Relaxed structures: Ti2Co2Cu

Films of Ti2Co2Cu were cut with (100) or (101) faces. Each has the bulk's composition, and bare surfaces. Indices refer to the conventional cell of the ordered crystal (P4/mbm). The in-plane lattice was held at the bulk's, and all atoms relaxed.

The (101) surface of Ti2Co2Cu (P4/mbm), 10.5 Å film, relaxed in r2SCAN:
40
Lattice="6.7333 0 0 0 7.3143 0 0 0 23.0786" pbc="T T F"
Ti 4.432 5.069 6.619
Co 1.05 2.03 6.867
Cu 3.428 2.601 7.221
Co 5.877 3.469 7.352
Ti 2.29 7.306 7.371
Co 2.386 4.875 7.699
Ti 5.63 1.001 7.812
Cu 6.696 5.659 8.241
Co 4.24 6.461 8.483
Ti 1.119 3.071 8.8
Co 0.91 0.57 9.111
Ti 4.497 4.048 9.171
Cu 3.355 1.393 9.553
Co 5.814 2.175 9.899
Ti 2.227 6.022 9.939
Ti 5.597 7.077 10.391
Co 2.453 3.634 10.613
Cu 6.7 4.445 10.934
Ti 1.107 1.817 11.326
Co 4.258 5.325 11.298
Ti 4.473 2.886 11.753
Co 0.892 6.691 11.781
Cu 3.333 0.258 12.144
Co 5.819 1.068 12.466
Ti 2.231 4.94 12.687
Ti 5.594 5.995 13.139
Co 2.447 2.527 13.18
Cu 6.722 3.31 13.525
Ti 1.13 0.655 13.908
Co 4.276 4.133 13.967
Ti 4.486 1.632 14.278
Co 0.873 5.556 14.596
Cu 3.33 6.358 14.838
Ti 2.264 3.701 15.266
Co 5.753 7.142 15.379
Co 2.511 1.234 15.727
Ti 5.657 4.711 15.707
Cu 0.061 2.101 15.858
Co 4.417 2.673 16.212
Ti 1.065 6.948 16.459

The (101) surface of Ti2Co2Cu (P4/mbm), 10.5 Å film, relaxed in PBEsol:
40
Lattice="6.6675 0 0 0 7.2569 0 0 0 23.0786" pbc="T T F"
Ti 4.394 5.048 6.618
Co 1.045 2.041 6.861
Cu 3.409 2.588 7.218
Co 5.828 3.472 7.334
Ti 2.247 0.016 7.373
Co 2.346 4.836 7.684
Ti 5.58 1.009 7.811
Cu 6.627 5.641 8.239
Co 4.188 6.417 8.483
Ti 1.117 3.069 8.805
Co 0.901 0.578 9.117
Ti 4.458 4.022 9.165
Cu 3.323 1.388 9.553
Co 5.757 2.164 9.9
Ti 2.195 5.98 9.935
Ti 5.539 7.017 10.385
Co 2.434 3.606 10.623
Cu 6.634 4.41 10.939
Ti 1.103 1.806 11.327
Co 4.216 5.287 11.296
Ti 4.437 2.86 11.752
Co 0.882 6.635 11.783
Cu 3.3 0.256 12.139
Co 5.768 1.059 12.456
Ti 2.205 4.906 12.693
Ti 5.529 5.943 13.144
Co 2.423 2.501 13.178
Cu 6.657 3.278 13.526
Ti 1.124 0.643 13.913
Co 4.235 4.088 13.962
Ti 4.451 1.596 14.274
Co 0.854 5.505 14.596
Cu 3.293 6.281 14.84
Ti 2.247 3.657 15.268
Co 5.68 7.086 15.394
Co 2.494 1.194 15.745
Ti 5.581 4.65 15.705
Cu 0.075 2.078 15.861
Co 4.379 2.624 16.217
Ti 1.06 6.875 16.461
